Relaxed structures: AlCu

In AlCu, one Al atom in 18 was replaced by Si or Ge. All runs used one cell of 36 atoms, in which the atoms and the lattice relaxed.

Si substituting for Al in AlCu (P-6m2), 1 in 18, relaxed in PBE (VASP):
{"group": "P-6m2", "cell": {"a": 8.346, "c": 8.188}, "sites": [["Al", "1a", 0, 0, 0], ["Al", "1c", "1/3", "2/3", 0], ["Al", "1d", "1/3", "2/3", 0.5], ["Al", "1e", "2/3", "1/3", 0], ["Al", "1f", "2/3", "1/3", 0.5], ["Al", "6l", 0.0008, 0.3338, 0], ["Al", "6m", 0.333, 0.0006, 0.5], ["Cu", "6n", 0.1098, 0.2197, 0.251], ["Cu", "6n", 0.111, 0.5555, 0.2507], ["Cu", "6n", 0.4453, 0.2226, 0.2495], ["Si", "1b", 0, 0, 0.5]]}

Ge substituting for Al in AlCu (P-6m2), 1 in 18, relaxed in PBE (VASP):
{"group": "P-6m2", "cell": {"a": 8.372, "c": 8.201}, "sites": [["Al", "1b", 0, 0, 0.5], ["Al", "1c", "1/3", "2/3", 0], ["Al", "1d", "1/3", "2/3", 0.5], ["Al", "1e", "2/3", "1/3", 0], ["Al", "1f", "2/3", "1/3", 0.5], ["Al", "6l", 0.0001, 0.3348, 0], ["Al", "6m", 0, 0.3342, 0.5], ["Cu", "6n", 0.2222, 0.4444, 0.2501], ["Cu", "6n", 0.2273, 0.1137, 0.2535], ["Cu", "6n", 0.5557, 0.1114, 0.2501], ["Ge", "1a", 0, 0, 0]]}
